Relaxed structures: Ge3N4

In Ge3N4, one N atom in 16 (site 3 of 4) was replaced by C or S. All runs used one cell of 28 atoms, in which the atoms and the lattice relaxed.

C substituting for N (site 3 of 4) in Ge3N4 (P31c), 1 in 16, spin-polarized, relaxed in r2SCAN (VASP):
{"group": "P3", "cell": {"a": 8.296, "c": 5.902}, "sites": [["C", "1a", 0, 0, 0.9729], ["Ge", "3d", 0.0847, 0.5711, 0.2766], ["Ge", "3d", 0.0908, 0.2609, 0.9742], ["Ge", "3d", 0.2549, 0.0866, 0.4754], ["Ge", "3d", 0.5122, 0.4288, 0.7738], ["N", "1a", 0, 0, 0.4751], ["N", "1b", "1/3", "2/3", 0.3429], ["N", "1c", "2/3", "1/3", 0.8348], ["N", "3d", 0.0054, 0.3222, 0.2307], ["N", "3d", 0.0512, 0.6532, 0.9995], ["N", "3d", 0.3225, 0.0031, 0.727], ["N", "3d", 0.3872, 0.3422, 0.5009]]}

C substituting for N (site 3 of 4) in Ge3N4 (P31c), 1 in 16, spin-polarized, relaxed in PBE (VASP):
{"group": "P3", "cell": {"a": 8.37, "c": 5.954}, "sites": [["C", "1a", 0, 0, 0.973], ["Ge", "3d", 0.0851, 0.5719, 0.2758], ["Ge", "3d", 0.0903, 0.2602, 0.9744], ["Ge", "3d", 0.2554, 0.0865, 0.4755], ["Ge", "3d", 0.5118, 0.428, 0.7735], ["N", "1a", 0, 0, 0.4754], ["N", "1b", "1/3", "2/3", 0.343], ["N", "1c", "2/3", "1/3", 0.8355], ["N", "3d", 0.0064, 0.323, 0.2312], ["N", "3d", 0.0511, 0.6537, 0.9991], ["N", "3d", 0.3233, 0.0042, 0.7278], ["N", "3d", 0.3871, 0.342, 0.5004]]}

S substituting for N (site 3 of 4) in Ge3N4 (P31c), 1 in 16, relaxed in r2SCAN (VASP):
{"group": "P3", "cell": {"a": 8.451, "c": 5.976}, "sites": [["Ge", "3d", 0.0853, 0.5117, 0.7136], ["Ge", "3d", 0.1044, 0.8045, 0.0295], ["Ge", "3d", 0.2503, 0.1686, 0.526], ["Ge", "3d", 0.5104, 0.087, 0.2306], ["N", "1a", 0, 0, 0.5246], ["N", "1b", "1/3", "2/3", 0.6566], ["N", "1c", "2/3", "1/3", 0.171], ["N", "3d", 0.0085, 0.6791, 0.7649], ["N", "3d", 0.054, 0.4074, 0.9998], ["N", "3d", 0.3303, 0.3267, 0.2793], ["N", "3d", 0.3808, 0.0447, 0.497], ["S", "1a", 0, 0, 0.0256]]}

S substituting for N (site 3 of 4) in Ge3N4 (P31c), 1 in 16, relaxed in PBE (VASP):
{"group": "P3", "cell": {"a": 8.531, "c": 6.033}, "sites": [["Ge", "3d", 0.0857, 0.5115, 0.714], ["Ge", "3d", 0.1044, 0.804, 0.0294], ["Ge", "3d", 0.2502, 0.1687, 0.5259], ["Ge", "3d", 0.5102, 0.0874, 0.231], ["N", "1a", 0, 0, 0.5249], ["N", "1b", "1/3", "2/3", 0.6564], ["N", "1c", "2/3", "1/3", 0.1704], ["N", "3d", 0.0094, 0.6792, 0.7643], ["N", "3d", 0.0543, 0.4075, 0.0003], ["N", "3d", 0.3309, 0.3266, 0.2788], ["N", "3d", 0.3809, 0.0449, 0.4973], ["S", "1a", 0, 0, 0.0256]]}
